Computed properties of LuCu2Tl (Fm-3m)

LuCu2Tl was derived from LuAu2In (Fm-3m) by replacing Au by Cu, then replacing In by Tl.

How was it computed?
Structure relaxed by PBEsol in the program VASP. Relaxed separately: the machine-learned potential PET-OMAD-S.

Computing times, on virtual CPUs of a shared server
Method | k-points | One run
PBEsol (VASP) | 10×10×10 | not given
r2SCAN (GPAW) | 10×10×10 | 2.5 min on 2 CPUs
PET-OMAD-S | n/a | under 1 s on 1 CPU
One run is the wall time to compute the 4-atom cell from scratch, at fixed geometry with those k-points, plus any analysis of its bands, orbitals and charges, which differs between methods.

The density of states is a broadened average over interpolated bands, and can be 20% or more from the value at the Fermi level itself. The Fermi velocity is from interpolated bands, which at times puts it 10 to 20% too low.

What does the calculation predict?
Property | PBEsol | PET-OMAD-S
Formation energy (eV/atom) | −0.196 | −0.145
Volume per atom (Å³) | 17.08 | 17.33
Bulk modulus (GPa) | 100 | 90
Density of states at E_F (states/eV per atom) | 0.30 | n/a
Shear modulus (GPa) | 40 | 31
Debye temperature from elasticity (K) | 233 | 206
Highest phonon at Γ (cm⁻¹) | 156 | 147
Mean Fermi velocity (10⁵ m/s) | 8.0 | n/a

It has no band gap in PBEsol.

What is known of its stability?
At 0 K, PBEsol finds no imaginary vibration at the zone centre.

Where are the atoms?
The crystal is cubic (Fm-3m). Its primitive cell in POSCAR format:
LuCu2Tl
1.0
2.2945 3.245 -2.2945
2.2945 3.245 2.2945
4.5891 0 0
Tl Lu Cu
1 1 2
Direct
0 0 0
0.5 0.5 0.5
0.75 0.75 0.75
0.25 0.25 0.25